Relaxed structures: Zr2As3P

One point defect at a time was put into Zr2As3P: P vacancy (7-fold site); As vacancy (site 4 of 6); As vacancy (site 5 of 6). The perfect cell has 24 atoms. Its lattice was held, and the atoms relaxed.

A neutral P vacancy (7-fold site) in Zr2As3P (Pm), 24-atom cell, relaxed in PBE:
23
Lattice="0 -7.3377 0 6.7698 -3.6688 -0.0153 -0.0204 3.6688 9.0446" pbc="T T T"
As 2.558 -7.338 0.338
As 2.582 -3.669 0.383
As 0.553 -5.525 1.314
As 0.553 -1.813 1.314
Zr 5.217 -7.338 1.455
Zr 5.237 -3.669 1.465
Zr 1.79 -3.669 3.078
Zr 1.846 0 3.102
As 3.94 -5.488 3.202
As 3.94 -1.85 3.202
As 6.004 -3.669 4.143
As 5.965 -7.338 4.189
P 0.754 -5.494 4.929
P 0.754 -1.844 4.929
As 2.72 -3.669 5.819
As 2.857 0 5.879
Zr 4.908 -5.426 5.979
Zr 4.908 -1.912 5.979
Zr 1.512 -1.76 7.532
Zr 1.512 1.76 7.532
P 6.173 -3.669 7.7
As 4.264 -5.546 8.6
As 4.264 -1.792 8.6

A neutral As vacancy (site 4 of 6) in Zr2As3P (Pm), 24-atom cell, relaxed in PBE:
23
Lattice="0 -7.3377 0 6.7698 -3.6688 -0.0153 -0.0204 3.6688 9.0446" pbc="T T T"
As 2.586 -7.33 0.413
As 2.586 -3.676 0.413
As 0.632 -5.503 1.33
Zr 5.306 -7.395 1.403
Zr 5.306 -3.611 1.403
As 0.529 -1.834 1.398
Zr 1.779 -3.622 3.118
Zr 1.779 -0.047 3.118
As 3.975 -1.834 3.21
As 5.891 -7.273 4.092
As 5.891 -3.734 4.092
P 0.774 -5.503 4.872
P 0.76 -1.834 4.893
As 2.798 -3.694 5.819
As 2.798 0.025 5.819
Zr 4.958 -5.503 6.014
Zr 4.995 -1.834 6.02
Zr 1.48 -1.834 7.524
Zr 1.428 1.834 7.551
P 6.205 -7.322 7.675
P 6.205 -3.685 7.675
As 4.173 -5.503 8.631
As 4.196 -1.834 8.663

A neutral As vacancy (site 5 of 6) in Zr2As3P (Pm), 24-atom cell, relaxed in PBE:
23
Lattice="0 -7.3377 0 6.7698 -3.6688 -0.0153 -0.0204 3.6688 9.0446" pbc="T T T"
As 2.519 -3.669 0.337
As 2.542 -7.338 0.381
Zr 5.247 -7.338 1.417
As 0.544 -5.524 1.352
Zr 5.197 -3.669 1.447
As 0.544 -1.814 1.352
Zr 1.818 -3.669 3.078
Zr 1.862 0 3.119
As 3.963 -5.525 3.228
As 3.963 -1.813 3.228
As 6.03 -3.669 4.13
As 5.993 -7.338 4.157
P 0.871 -5.541 4.93
P 0.871 -1.797 4.93
As 2.784 -3.669 5.824
Zr 5.037 -5.45 6.001
Zr 5.037 -1.888 6.001
P 6.236 -3.669 7.616
Zr 1.381 -1.895 7.552
Zr 1.381 1.895 7.552
P 6.121 -7.338 7.702
As 4.129 -5.515 8.591
As 4.129 -1.822 8.591
